Relaxed structures: CdZnSe2

Films of CdZnSe2 with (11-20) faces were cut to different thicknesses. Each has the bulk's composition, and bare surfaces. The in-plane lattice was held at the bulk's, and all atoms relaxed.

The (11-20) surface of CdZnSe2 (P3m1), 4.1 Å film, relaxed in PBEsol (Quantum ESPRESSO):
8
Lattice="6.8367 0 0 0 7.1457 0 0 0 15.0642" pbc="T T F"
Se 1.096 3.619 6.18
Se 4.294 5.915 6.445
Zn 3.252 3.886 7.156
Cd 6.73 5.635 7.247
Cd 6.73 2.062 7.817
Zn 3.252 0.313 7.908
Se 4.294 2.343 8.619
Se 1.096 0.046 8.884

The (11-20) surface of CdZnSe2 (P3m1), 8.3 Å film, relaxed in PBEsol (Quantum ESPRESSO):
16
Lattice="6.8367 0 0 0 7.1457 0 0 0 19.1927" pbc="T T F"
Se 1.039 3.467 6.148
Se 4.186 6.027 6.5
Cd 6.654 5.552 6.991
Zn 3.166 3.954 7.077
Cd 0.074 2.433 8.337
Zn 3.507 7.137 8.536
Se 1.031 0.003 8.64
Se 4.248 2.393 8.585
Se 1.031 3.576 10.553
Se 4.248 5.966 10.608
Zn 3.507 3.564 10.656
Cd 0.074 6.005 10.855
Zn 3.166 0.381 12.116
Cd 6.654 1.979 12.201
Se 4.186 2.454 12.693
Se 1.039 7.039 13.045
